Crystal record: YAl2P (P6222)

This crystal was modelled from LaPt2B (P6222) by replacing Pt by Al, then replacing B by P, then replacing La by Y.

How was it computed?
The geometry is from PBE (Quantum ESPRESSO, 50 Ry cutoff) under symmetry constraints. Values from the machine-learned potential PET-OMat-S follow a separate relaxation.

Computing times, on virtual CPUs of a shared server
Method | k-points | One run
PBE (Quantum ESPRESSO) | 7×7×4 | 2 min on 4 CPUs
r2SCAN (VASP) | 7×7×4 | not given
PET-OMat-S | n/a | under 1 s on 1 CPU
One run is the wall time to compute the 12-atom cell from scratch, at fixed geometry with those k-points, plus any analysis of its bands, orbitals and charges, which differs between methods.

A machine-learned potential finds that this structure, once disturbed, distorts and gains at least 161 meV per atom. The density of states is a broadened average over interpolated bands, and can be 20% or more from the value at the Fermi level itself. The formation energy's elemental references include orthorhombic P.

Where are the atoms?
The crystal is hexagonal, P6222 (No. 180), with a = 5.699 Å, c = 8.864 Å. Its sites are P 3d (0, 1/2, 0.167); Y 3c (1/2, 0, 0); Al 6i (0.1273, 0.2546, 0).

What does the calculation predict?
Method | Formation energy (eV/atom) | Volume per atom (Å³) | Density of states within 0.4 eV of E_F (states/eV per atom)
PBE | −0.350 | 20.78 | 0.54
PET-OMat-S | −0.331 | 20.46 | n/a

It has no band gap in PBE.

What is known of its stability?
At 0 K, PET-OMat-S finds it unstable, with imaginary vibration at the zone centre (down to 150i cm⁻¹).